Relaxed structures: Ga7AlP8

One point defect at a time was put into Ga7AlP8: P vacancy (site 1 of 8); Ga vacancy (site 4 of 7). The perfect cell has 48 atoms. Its lattice was held, and the atoms relaxed.

A neutral P vacancy (site 1 of 8) in Ga7AlP8 (R3m), 48-atom cell, spin-polarized, relaxed in r2SCAN:
47
Lattice="-5.7864 3.3408 0 0 6.6815 0 0 2.2272 -25.1945" pbc="T T T"
Ga -5.786 5.578 -25.174
Ga -3.858 8.919 -25.174
Ga -1.929 5.587 -24.887
P 0 2.222 -22.841
P -3.857 8.904 -22.841
Ga -3.756 4.509 -22.164
Ga -0.101 4.509 -22.164
Ga -1.929 7.65 -22.186
P -3.834 4.461 -19.783
P -0.024 4.461 -19.783
P -1.929 7.756 -19.796
Ga -1.929 3.323 -18.984
Ga -3.861 6.678 -18.98
Ga -5.783 10.019 -18.98
P -1.929 3.327 -16.605
P -3.864 6.68 -16.603
P -5.78 10.021 -16.603
Ga 0 2.222 -15.795
Ga -1.929 5.562 -15.813
Ga -3.858 8.904 -15.795
P 0 2.225 -13.415
P -1.929 5.566 -13.425
P -3.858 8.906 -13.415
Al -3.855 4.453 -12.614
Al -0.002 4.453 -12.614
Al -1.929 7.792 -12.614
P -3.856 4.455 -10.228
P -0.002 4.455 -10.228
P -1.929 7.796 -10.228
Ga -1.929 3.342 -9.414
Ga -3.858 6.683 -9.422
Ga 0 6.683 -9.422
P -1.929 3.344 -7.036
P -3.858 6.685 -7.049
P 0 6.685 -7.049
Ga -5.782 5.569 -6.244
Ga -1.929 5.577 -6.244
Ga -3.862 8.91 -6.244
P -5.773 5.566 -3.868
P -1.929 5.591 -3.868
P -3.871 8.907 -3.868
Ga -3.832 4.446 -3.068
Ga -0.026 4.446 -3.068
Ga -1.929 7.832 -3.064
P -3.824 4.445 -0.691
P -0.034 4.445 -0.691
P -1.929 7.849 -0.684

A neutral P vacancy (site 1 of 8) in Ga7AlP8 (R3m), 48-atom cell, spin-polarized, relaxed in PBEsol:
47
Lattice="-5.7747 3.334 0 0 6.6681 0 0 2.2227 -25.1299" pbc="T T T"
Ga -5.774 5.563 -25.111
Ga -3.851 8.897 -25.111
Ga -1.925 5.569 -24.766
P -5.774 5.552 -22.782
P -3.85 8.886 -22.782
Ga -3.721 4.514 -22.128
Ga -0.129 4.514 -22.128
Ga -1.925 7.607 -22.146
P -1.925 7.744 -19.76
P -3.824 4.457 -19.749
P -0.026 4.457 -19.749
Ga -1.925 3.321 -18.946
Ga -3.853 6.669 -18.945
Ga -5.771 10.003 -18.945
P -1.925 3.322 -16.572
P -3.858 6.671 -16.572
P -5.767 10.005 -16.572
Ga 0 2.221 -15.762
Ga -1.925 5.555 -15.785
Ga -3.85 8.889 -15.762
P -5.774 5.556 -13.387
P -1.925 5.557 -13.401
P -3.851 8.89 -13.387
Al -3.847 4.446 -12.582
Al -0.003 4.446 -12.582
Al -1.925 7.778 -12.582
P -3.848 4.445 -10.198
P -0.002 4.445 -10.198
P -1.925 7.781 -10.198
Ga -1.925 3.334 -9.384
Ga -3.85 6.669 -9.394
Ga 0 6.669 -9.394
P -1.925 3.335 -7.009
P -3.85 6.67 -7.026
P 0 6.67 -7.026
Ga -5.769 5.555 -6.22
Ga -1.925 5.565 -6.221
Ga -3.855 8.889 -6.22
P -5.758 5.55 -3.848
P -1.925 5.58 -3.848
P -3.866 8.884 -3.848
Ga -3.82 4.431 -3.048
Ga -0.03 4.431 -3.048
Ga -1.925 7.818 -3.044
P -1.925 1.171 -0.67
P -3.806 4.427 -0.676
P -0.044 4.427 -0.676

A neutral Ga vacancy (site 4 of 7) in Ga7AlP8 (R3m), 48-atom cell, relaxed in r2SCAN:
47
Lattice="-5.7864 3.3408 0 0 6.6815 0 0 2.2272 -25.1945" pbc="T T T"
Ga 0 2.227 -25.18
Ga -1.929 5.567 -25.174
Ga -3.858 8.908 -25.18
P 0 2.226 -22.813
P -1.929 5.566 -22.804
P -3.858 8.907 -22.813
Ga -3.862 4.451 -22.009
Ga -5.782 7.791 -22.009
Ga -1.929 7.798 -22.01
P -3.86 4.451 -19.645
P -5.784 7.791 -19.645
P -1.929 7.796 -19.646
Ga -1.929 3.355 -18.82
Ga -3.843 6.671 -18.82
Ga -0.015 6.671 -18.82
P -1.929 3.464 -16.476
P -3.751 6.619 -16.474
P -0.107 6.619 -16.474
Ga -0.001 2.227 -15.769
Ga -3.857 8.908 -15.769
P -1.929 5.571 -13.495
P 0 2.229 -13.399
P -3.857 8.911 -13.399
Al -3.826 4.475 -12.674
Al -0.032 4.475 -12.674
Al -1.929 7.761 -12.672
P -3.852 4.459 -10.271
P -0.005 4.459 -10.271
P -1.929 7.791 -10.27
Ga -1.929 3.343 -9.483
Ga -3.857 6.683 -9.484
Ga -0.001 6.683 -9.484
P -1.929 3.34 -7.105
P -3.86 6.684 -7.106
P -5.784 10.024 -7.106
Ga 0 2.228 -6.315
Ga -1.929 5.569 -6.319
Ga -3.858 8.91 -6.315
P 0 2.227 -3.942
P -1.929 5.568 -3.944
P -3.858 8.909 -3.942
Ga -3.857 4.454 -3.149
Ga -0.001 4.454 -3.149
Ga -1.929 7.796 -3.15
P -3.857 4.453 -0.779
P -0.001 4.453 -0.779
P -1.929 7.795 -0.779

A neutral Ga vacancy (site 4 of 7) in Ga7AlP8 (R3m), 48-atom cell, relaxed in PBEsol:
47
Lattice="-5.7747 3.334 0 0 6.6681 0 0 2.2227 -25.1299" pbc="T T T"
Ga 0 2.222 -25.105
Ga -1.925 5.556 -25.096
Ga -3.85 8.89 -25.105
P 0 2.222 -22.74
P -1.925 5.555 -22.726
P -3.85 8.89 -22.74
Ga -3.856 4.441 -21.932
Ga -5.769 7.775 -21.932
Ga -1.925 7.785 -21.933
P -3.855 4.441 -19.569
P -5.769 7.775 -19.569
P -1.925 7.784 -19.57
Ga -1.925 3.353 -18.741
Ga -3.832 6.656 -18.742
Ga -0.018 6.656 -18.742
P -1.925 3.518 -16.395
P -3.689 6.575 -16.393
P -0.16 6.575 -16.393
Ga 0 2.222 -15.734
Ga -3.85 8.89 -15.734
P -1.925 5.559 -13.614
P 0 2.224 -13.369
P -3.85 8.892 -13.369
Al -3.793 4.48 -12.669
Al -0.057 4.48 -12.669
Al -1.925 7.715 -12.668
P -3.84 4.452 -10.267
P -0.01 4.452 -10.267
P -1.925 7.77 -10.267
Ga -1.925 3.333 -9.477
Ga -3.851 6.67 -9.478
Ga -5.773 10.004 -9.478
P -1.925 3.331 -7.1
P -3.853 6.671 -7.101
P -5.771 10.005 -7.101
Ga 0 2.223 -6.306
Ga -1.925 5.558 -6.314
Ga -3.85 8.891 -6.306
P 0 2.223 -3.934
P -1.925 5.557 -3.939
P -3.85 8.891 -3.934
Ga -3.848 4.445 -3.14
Ga -0.002 4.445 -3.14
Ga -1.925 7.78 -3.14
P -3.848 4.445 -0.77
P -0.002 4.445 -0.77
P -1.925 7.78 -0.771
